Computed properties of Fe3Mn2Pt4Cu3 (P2/m)

Fe3Mn2Pt4Cu3 was derived from Fe3Co2Pt4Ni3 (P2/m; itself made from FePt2Ni by substitution) by replacing Co by Mn, then replacing Ni by Cu.

Method
PBEsol: plane-wave DFT, gave the structure
HSE06: hybrid DFT, at the PBEsol geometry
r2SCAN: meta-GGA DFT, at the PBEsol geometry

Computing times, on virtual CPUs of a shared AMD EPYC server
Method | k-points | One run
PBEsol | 6×9×4 | 79 s on 2 CPUs
r2SCAN | 6×9×4 | 82 s on 2 CPUs
HSE06 | 6×9×4 | 1.9 min on 16 CPUs
One run is the wall time to compute the 12-atom cell from scratch, at fixed geometry with those k-points, plus any analysis of its bands, orbitals and charges, which differs between methods.

The formation energy's elemental references include antiferromagnetic fcc Mn. HSE06 tends to make a metal's bands too wide and its moments too large, so a GGA is often nearer to measurement. The density of states is a broadened average over interpolated bands, and can be 20% or more from the value at the Fermi level itself. Bulk Fe3Mn2Pt4Cu3 was computed with one antiparallel order, which can lower its symmetry. At its relaxed geometry under PBEsol, the parallel order ends about 20 meV per magnetic atom higher, and no other order was tried.

Structure
Monoclinic, P2/m (No. 10), with a = 5.267 Å, b = 3.723 Å, c = 8.208 Å, β = 105.8°
Fe 1a (0, 0, 0), 2m (0.659, 0, 0.335)
Mn 2n (0.832, 1/2, 0.161)
Cu 2n (0.332, 1/2, 0.166), 1f (0, 1/2, 1/2)
Pt 2m (0.145, 0, 0.324), 1h (1/2, 1/2, 1/2), 1d (1/2, 0, 0)

Properties
Property | PBEsol | HSE06 | r2SCAN
Formation energy (eV/atom) | −0.067 | n/a | n/a
Spin moment per atom (μB) | 0.85 | 1.05 | 0.99
Volume per atom (Å³) | 12.90 | n/a | n/a
Density of states within 0.4 eV of E_F (states/eV per atom) | 0.92 | 0.30 | 0.61

It has no band gap in PBEsol, and the states at the Fermi level are mainly Fe d and Mn d. It has none in HSE06 either. The machine-learned potential SevenNet-l3i5 has no result, as it relaxes the parent to another structure.